Relaxed structures: IrPtNi2Si4

In IrPtNi2Si4, every Ir atom was replaced by Co, Ru or Pd. Each began in the structure of IrPtNi2Si4, and the atoms and the lattice relaxed within its symmetry.

IrPtNi2Si4 (Pm), relaxed in BLYP (SIESTA):
{"group": "Pm", "cell": {"a": 5.458, "b": 3.565, "c": 6.005, "beta": 90.28}, "sites": [["Ir", "1b", 0.4993, 0.5, 0.6936], ["Ni", "1a", 0.4967, 0, 0.3032], ["Ni", "1b", 0.0021, 0.5, 0.7998], ["Pt", "1a", 0.9985, 0, 0.1929], ["Si", "1a", 0.1894, 0, 0.5896], ["Si", "1a", 0.6752, 0, 0.9173], ["Si", "1b", 0.3259, 0.5, 0.0815], ["Si", "1b", 0.8129, 0.5, 0.422]]}

CoPtNi2Si4 (Pm), relaxed in BLYP (SIESTA):
{"group": "Pm", "cell": {"a": 5.348, "b": 3.471, "c": 5.924, "beta": 90.38}, "sites": [["Co", "1b", 0.4955, 0.5, 0.6981], ["Ni", "1a", 0.4992, 0, 0.3105], ["Ni", "1b", 0.9989, 0.5, 0.7979], ["Pt", "1a", 0.9979, 0, 0.1923], ["Si", "1a", 0.2005, 0, 0.5952], ["Si", "1a", 0.6728, 0, 0.9028], ["Si", "1b", 0.3324, 0.5, 0.0696], ["Si", "1b", 0.8027, 0.5, 0.4336]]}

RuPtNi2Si4 (Pm), relaxed in r2SCAN (VASP):
{"group": "Pm", "cell": {"a": 5.472, "b": 3.186, "c": 6.044, "beta": 90.06}, "sites": [["Ni", "1a", 0.5007, 0, 0.3024], ["Ni", "1b", 0.9964, 0.5, 0.8026], ["Pt", "1a", 0.0044, 0, 0.1913], ["Ru", "1b", 0.4942, 0.5, 0.6895], ["Si", "1a", 0.1821, 0, 0.5753], ["Si", "1a", 0.6776, 0, 0.9346], ["Si", "1b", 0.3318, 0.5, 0.0658], ["Si", "1b", 0.8128, 0.5, 0.4386]]}

RuPtNi2Si4 (Pm), relaxed in BLYP (SIESTA) (doubtful: it relaxed to a cell whose proportions differ from the given one's by over 8%):
{"group": "Pm", "cell": {"a": 5.46, "b": 3.463, "c": 6.118, "beta": 90.32}, "sites": [["Ni", "1a", 0.4963, 0, 0.3013], ["Ni", "1b", 0.9989, 0.5, 0.7968], ["Pt", "1a", 0.999, 0, 0.1974], ["Ru", "1b", 0.4969, 0.5, 0.6948], ["Si", "1a", 0.1922, 0, 0.5876], ["Si", "1a", 0.6788, 0, 0.921], ["Si", "1b", 0.3295, 0.5, 0.0717], ["Si", "1b", 0.8084, 0.5, 0.4293]]}

PdPtNi2Si4 (Pm), relaxed in r2SCAN (VASP):
{"group": "Pm", "cell": {"a": 5.376, "b": 3.442, "c": 5.844, "beta": 90.05}, "sites": [["Ni", "1a", 0.5023, 0, 0.694], ["Ni", "1b", 0.9974, 0.5, 0.1954], ["Pd", "1b", 0.4926, 0.5, 0.3143], ["Pt", "1a", 0.007, 0, 0.8129], ["Si", "1a", 0.1703, 0, 0.4158], ["Si", "1a", 0.6782, 0, 0.0756], ["Si", "1b", 0.3294, 0.5, 0.9171], ["Si", "1b", 0.8228, 0.5, 0.5749]]}

PdPtNi2Si4 (Pm), relaxed in BLYP (SIESTA):
{"group": "Pm", "cell": {"a": 5.556, "b": 3.538, "c": 6.027, "beta": 90.11}, "sites": [["Ni", "1a", 0.4968, 0, 0.6979], ["Ni", "1b", 0.0021, 0.5, 0.2002], ["Pd", "1b", 0.4973, 0.5, 0.3106], ["Pt", "1a", 0.0022, 0, 0.8092], ["Si", "1a", 0.1761, 0, 0.4149], ["Si", "1a", 0.6827, 0, 0.0755], ["Si", "1b", 0.3234, 0.5, 0.9162], ["Si", "1b", 0.8195, 0.5, 0.5754]]}
